Relaxed structures: GaAlN2

One point defect at a time was put into GaAlN2: N vacancy (site 1 of 6); Ga vacancy (site 3 of 3). The perfect cell has 36 atoms. Its lattice was held, and the atoms relaxed.

A neutral N vacancy (site 1 of 6) in GaAlN2 (Cm), 36-atom cell, relaxed in PBEsol (VASP):
35
Lattice="-1.8934 0 7.212 -5.7756 -4.7205 0.0241 5.7756 -4.7205 -0.0241" pbc="T T T"
N 2.126 -4.72 0.012
Al 3.097 -6.31 0.408
Al -2.683 -4.72 0.419
Al 3.097 -3.131 0.408
Al 0.418 -7.874 0.806
Al 0.406 -4.72 0.818
Al 0.418 -1.567 0.806
N 0.274 -6.301 1.848
N 0.274 -3.14 1.848
N -5.476 -4.72 1.887
N -2.274 -7.853 2.279
N -2.305 -4.72 2.279
N -2.274 -1.588 2.279
Al -1.363 -6.282 2.799
Al 4.407 -4.72 2.759
Al -1.363 -3.159 2.799
Ga 1.748 -6.167 3.127
Ga 1.748 -3.274 3.127
Ga -4.032 -4.72 3.186
N -4.151 -6.349 4.282
N -4.151 -3.092 4.282
N -1.021 -6.259 4.664
N -6.898 -4.72 4.686
N -1.021 -3.182 4.664
Ga -0.088 -7.866 5.205
Ga -0.088 -1.575 5.205
Ga 0.037 -4.72 5.268
Ga -2.74 -6.287 5.615
Ga 2.895 -4.72 5.592
Ga -2.74 -3.154 5.615
N -2.889 -4.72 6.743
N -2.888 -7.855 6.753
N -2.888 -1.586 6.753
N -5.55 -6.29 7.164
N -5.55 -3.151 7.164

A neutral Ga vacancy (site 3 of 3) in GaAlN2 (Cm), 36-atom cell, spin-polarized, relaxed in PBEsol (VASP):
35
Lattice="-1.8934 0 7.212 -5.7756 -4.7205 0.0241 5.7756 -4.7205 -0.0241" pbc="T T T"
Al 3.079 -6.29 0.394
Al -2.674 -4.72 0.417
Al 3.079 -3.151 0.394
Al 0.44 -7.885 0.806
Al 0.419 -4.72 0.81
Al 0.44 -1.556 0.806
N 0.307 -6.299 1.859
N -5.477 -4.72 1.883
N 0.307 -3.142 1.859
N -2.307 -7.86 2.276
N -2.301 -4.72 2.277
N -2.307 -1.581 2.276
Al 4.385 -4.72 2.74
Al -1.359 -6.293 2.781
Al -1.359 -3.148 2.781
Ga 1.761 -6.309 3.179
Ga -4.041 -4.72 3.195
Ga 1.761 -3.132 3.179
N 1.525 -4.72 4.183
N -4.163 -6.289 4.308
N -4.163 -3.152 4.308
N -6.703 -4.72 4.595
N -1.064 -6.287 4.652
N -1.064 -3.154 4.652
Ga -0.108 -7.86 5.23
Ga -0.069 -4.72 5.229
Ga -0.108 -1.581 5.23
Ga -2.748 -6.303 5.608
Ga -2.748 -3.138 5.608
N -2.879 -4.72 6.749
N -2.893 -7.733 6.846
N -2.893 -1.708 6.846
N 0.225 -4.72 7.146
N -5.545 -6.289 7.169
N -5.545 -3.152 7.169
